Relaxed structures: TiMoS2Se2

A uniaxial stress strained TiMoS2Se2 along [11-20]. Positive strain is tensile. The atoms and the rest of the lattice relaxed, so that the only stress is the imposed one.

TiMoS2Se2 (P3m1), +0.5% uniaxial strain along [11-20], relaxed in PBE+D3(BJ) (VASP):
{"group": "Cm", "cell": {"a": 5.686, "b": 3.304, "c": 24.336, "beta": 90.03}, "sites": [["Mo", "2a", 0.0001, 0, 0.8659], ["Mo", "2a", 0.3333, 0, 0.1271], ["S", "2a", 0.3337, 0, 0.8044], ["S", "2a", 0.3341, 0, 0.3149], ["S", "2a", 0.4993, 0.5, 0.5645], ["S", "2a", 0.4993, 0.5, 0.6881], ["Se", "2a", 0.3339, 0, 0.9352], ["Se", "2a", 0.334, 0, 0.4447], ["Se", "2a", 0.4994, 0.5, 0.0585], ["Se", "2a", 0.4997, 0.5, 0.1957], ["Ti", "2a", 0.3333, 0, 0.6262], ["Ti", "2a", 0.4998, 0.5, 0.3747]]}

TiMoS2Se2 (P3m1), +1% uniaxial strain along [11-20], relaxed in PBE+D3(BJ) (VASP):
{"group": "Cm", "cell": {"a": 5.677, "b": 3.32, "c": 24.318, "beta": 90.05}, "sites": [["Mo", "2a", 0.0001, 0, 0.8659], ["Mo", "2a", 0.3334, 0, 0.1271], ["S", "2a", 0.3341, 0, 0.8044], ["S", "2a", 0.3348, 0, 0.3149], ["S", "2a", 0.4986, 0.5, 0.6881], ["S", "2a", 0.4986, 0.5, 0.5645], ["Se", "2a", 0.3345, 0, 0.4447], ["Se", "2a", 0.3345, 0, 0.9351], ["Se", "2a", 0.4988, 0.5, 0.0586], ["Se", "2a", 0.4994, 0.5, 0.1957], ["Ti", "2a", 0.3333, 0, 0.6262], ["Ti", "2a", 0.4997, 0.5, 0.3747]]}

TiMoS2Se2 (P3m1), +1.5% uniaxial strain along [11-20], relaxed in PBE+D3(BJ) (VASP):
{"group": "Cm", "cell": {"a": 5.669, "b": 3.337, "c": 24.3, "beta": 90.08}, "sites": [["Mo", "2a", 0.0002, 0, 0.8659], ["Mo", "2a", 0.3334, 0, 0.1271], ["S", "2a", 0.3344, 0, 0.8045], ["S", "2a", 0.3356, 0, 0.315], ["S", "2a", 0.498, 0.5, 0.6881], ["S", "2a", 0.498, 0.5, 0.5645], ["Se", "2a", 0.3351, 0, 0.4447], ["Se", "2a", 0.3352, 0, 0.9351], ["Se", "2a", 0.4982, 0.5, 0.0586], ["Se", "2a", 0.4991, 0.5, 0.1957], ["Ti", "2a", 0.3333, 0, 0.6262], ["Ti", "2a", 0.4995, 0.5, 0.3747]]}

TiMoS2Se2 (P3m1), +1.5% uniaxial strain along [11-20], other dimensions held, relaxed in PBE+D3(BJ) (VASP):
{"group": "Cm", "cell": {"a": 5.694, "b": 3.337, "c": 24.342, "beta": 90.0}, "sites": [["Mo", "2a", 0.0003, 0, 0.8659], ["Mo", "2a", 0.3333, 0, 0.1271], ["S", "2a", 0.3346, 0, 0.8047], ["S", "2a", 0.3352, 0, 0.3151], ["S", "2a", 0.4983, 0.5, 0.6879], ["S", "2a", 0.4987, 0.5, 0.5647], ["Se", "2a", 0.3344, 0, 0.4445], ["Se", "2a", 0.3345, 0, 0.9349], ["Se", "2a", 0.4989, 0.5, 0.0588], ["Se", "2a", 0.4989, 0.5, 0.1955], ["Ti", "2a", 0.3334, 0, 0.6262], ["Ti", "2a", 0.4996, 0.5, 0.3747]]}
